Relaxed structures: SnGeS2Se2

In SnGeS2Se2, one Sn atom in 4 was replaced by Si, Ga or In. All runs used one cell of 24 atoms, in which the atoms and the lattice relaxed.

SnGeS2Se2 (P21/m), relaxed in r2SCAN+rVV10:
{"group": "P2_1/m", "cell": {"a": 6.298, "b": 3.634, "c": 12.078, "beta": 90.37}, "sites": [["Ge", "2e", 0.2519, 0.25, 0.2583], ["S", "2e", 0.1008, 0.75, 0.3748], ["S", "2e", 0.4327, 0.75, 0.6224], ["Se", "2e", 0.0709, 0.75, 0.8683], ["Se", "2e", 0.406, 0.75, 0.1325], ["Sn", "2e", 0.2488, 0.25, 0.7376]]}

SnGeS2Se2 (P21/m), relaxed in rVV10:
{"group": "P2_1/m", "cell": {"a": 6.453, "b": 3.732, "c": 11.813, "beta": 90.52}, "sites": [["Ge", "2e", 0.2518, 0.25, 0.26], ["S", "2e", 0.0998, 0.75, 0.3818], ["S", "2e", 0.4315, 0.75, 0.6164], ["Se", "2e", 0.0717, 0.75, 0.8724], ["Se", "2e", 0.4054, 0.75, 0.1278], ["Sn", "2e", 0.2487, 0.25, 0.7361]]}

Si substituting for Sn in SnGeS2Se2 (P21/m), 1 in 4, relaxed in r2SCAN+rVV10:
24
Lattice="-6.2181 3.5884 -0.0096 6.2181 3.5884 0.0096 -0.0047 -3.5884 -12.0978" pbc="T T T"
Se 3.693 0.897 -10.453
Se 0.51 -1 -10.443
Se -2.661 0.897 -10.445
Se 0.51 2.794 -10.443
Ge -1.561 -0.886 -8.974
Ge -1.561 2.681 -8.974
Si -4.678 0.897 -8.949
Sn 1.54 0.897 -8.906
S -0.642 0.897 -7.564
S -3.635 2.549 -7.606
S 2.583 2.834 -7.597
S -0.457 4.486 -7.627
S -2.697 0.897 -4.583
S 3.526 0.897 -4.588
S 0.622 -0.895 -4.537
S 0.622 2.689 -4.537
Sn -1.546 2.691 -3.178
Sn 4.672 2.691 -3.168
Ge 1.561 0.897 -3.128
Ge 1.569 4.486 -3.117
Se -0.437 0.897 -1.58
Se -3.685 2.694 -1.604
Se 2.533 2.689 -1.594
Se -0.437 4.486 -1.575

Si substituting for Sn in SnGeS2Se2 (P21/m), 1 in 4, relaxed in rVV10:
24
Lattice="-6.3664 3.6741 -0.005 6.3664 3.6741 0.005 0.0038 -3.6741 -11.875" pbc="T T T"
Se 0.542 -1.038 -10.295
Se -2.734 0.919 -10.303
Se 3.782 0.919 -10.317
Se 0.542 2.875 -10.295
Ge -1.586 -0.903 -8.8
Ge -1.586 2.74 -8.8
Si -4.787 0.919 -8.746
Sn 1.585 0.919 -8.726
S -0.641 0.919 -7.351
S -3.73 2.599 -7.402
S 2.636 2.912 -7.397
S -0.44 4.593 -7.413
S -2.757 0.919 -4.562
S 3.62 0.919 -4.579
S 0.631 -0.914 -4.529
S 0.631 2.751 -4.529
Ge 1.595 0.919 -3.098
Sn -1.582 2.755 -3.134
Sn 4.785 2.756 -3.129
Ge 1.611 4.593 -3.073
Se -0.446 0.919 -1.502
Se -3.771 2.758 -1.517
Se 2.595 2.753 -1.512
Se -0.45 4.593 -1.492

Ga substituting for Sn in SnGeS2Se2 (P21/m), 1 in 4, spin-polarized, relaxed in r2SCAN+rVV10:
24
Lattice="-6.2271 3.5789 -0.0135 6.2271 3.5789 0.0135 -0.0147 -3.5789 -12.1755" pbc="T T T"
Se 0.443 -0.961 -10.565
Se -2.576 0.895 -10.554
Se 3.679 0.895 -10.577
Se 0.443 2.75 -10.565
Ge -1.59 -0.902 -9.012
Sn 1.539 0.895 -8.977
Ge -1.59 2.691 -9.012
Ga -4.697 0.895 -8.877
S -0.634 0.895 -7.618
S -3.576 2.64 -7.627
S 2.651 2.728 -7.613
S -0.598 4.474 -7.649
S 0.625 -0.895 -4.563
S -2.7 0.895 -4.613
S 3.528 0.895 -4.604
S 0.625 2.685 -4.563
Sn -1.55 2.686 -3.206
Sn 4.677 2.682 -3.192
Ge 1.569 0.895 -3.148
Ge 1.567 4.474 -3.143
Se -0.433 0.895 -1.602
Se -3.687 2.685 -1.623
Se 2.54 2.683 -1.609
Se -0.431 4.474 -1.594

Ga substituting for Sn in SnGeS2Se2 (P21/m), 1 in 4, spin-polarized, relaxed in rVV10:
24
Lattice="-6.3823 3.6695 0.0001 6.3823 3.6695 -0.0001 0.0109 -3.6695 -11.9287" pbc="T T T"
Se 0.497 -1.012 -10.395
Se -2.583 0.917 -10.418
Se 3.793 0.917 -10.435
Se 0.497 2.847 -10.395
Ge -1.611 -0.914 -8.824
Sn 1.597 0.917 -8.802
Ge -1.611 2.748 -8.824
Ga -4.839 0.917 -8.602
S -0.62 0.917 -7.396
S -3.653 2.704 -7.407
S 2.729 2.8 -7.407
S -0.617 4.587 -7.403
S 0.636 -0.919 -4.55
S -2.758 0.917 -4.579
S 3.624 0.917 -4.584
S 0.636 2.753 -4.55
Sn 4.8 2.749 -3.151
Sn -1.582 2.755 -3.151
Ge 1.614 0.917 -3.106
Ge 1.612 4.587 -3.101
Se -0.438 0.917 -1.519
Se 2.611 2.75 -1.523
Se -3.771 2.754 -1.523
Se -0.429 4.587 -1.498

In substituting for Sn in SnGeS2Se2 (P21/m), 1 in 4, spin-polarized, relaxed in r2SCAN+rVV10:
24
Lattice="-6.2878 3.6098 -0.0282 6.2878 3.6098 0.0282 -0.0492 -3.6098 -12.1758" pbc="T T T"
Se 0.367 -0.885 -10.599
Se -2.556 0.902 -10.59
Se 3.687 0.902 -10.568
Se 0.367 2.69 -10.599
Ge -1.628 -0.92 -9.007
Sn 1.539 0.902 -8.971
Ge -1.628 2.725 -9.007
In -4.757 0.902 -8.927
S -0.657 0.902 -7.619
S -3.574 2.74 -7.596
S 2.714 2.675 -7.568
S -0.702 4.512 -7.623
S 0.621 -0.903 -4.555
S -2.734 0.902 -4.609
S 3.551 0.902 -4.576
S 0.621 2.708 -4.555
Sn -1.577 2.708 -3.206
Sn 4.711 2.706 -3.178
Ge 1.575 0.902 -3.139
Ge 1.57 4.512 -3.143
Se -0.452 0.902 -1.613
Se -3.742 2.706 -1.638
Se 2.546 2.708 -1.61
Se -0.451 4.512 -1.613

In substituting for Sn in SnGeS2Se2 (P21/m), 1 in 4, spin-polarized, relaxed in rVV10:
24
Lattice="-6.4349 3.7041 -0.0323 6.4349 3.7041 0.0323 -0.0595 -3.7041 -11.9189" pbc="T T T"
Se 0.372 -0.915 -10.427
Se -2.628 0.926 -10.435
Se 3.768 0.926 -10.408
Se 0.372 2.767 -10.427
Ge -1.669 -0.944 -8.8
Sn 1.568 0.926 -8.774
Ge -1.669 2.796 -8.8
In -4.873 0.926 -8.718
S -0.671 0.926 -7.382
S -3.671 2.81 -7.377
S -0.717 4.63 -7.387
S 2.764 2.746 -7.345
S -2.795 0.926 -4.581
S 0.625 -0.927 -4.538
S 3.634 0.926 -4.539
S 0.625 2.779 -4.538
Sn -1.616 2.78 -3.153
Ge 1.611 0.926 -3.084
Sn 4.818 2.776 -3.121
Ge 1.602 4.63 -3.095
Se -0.467 0.926 -1.525
Se -3.834 2.776 -1.542
Se 2.601 2.78 -1.51
Se -0.464 4.63 -1.521
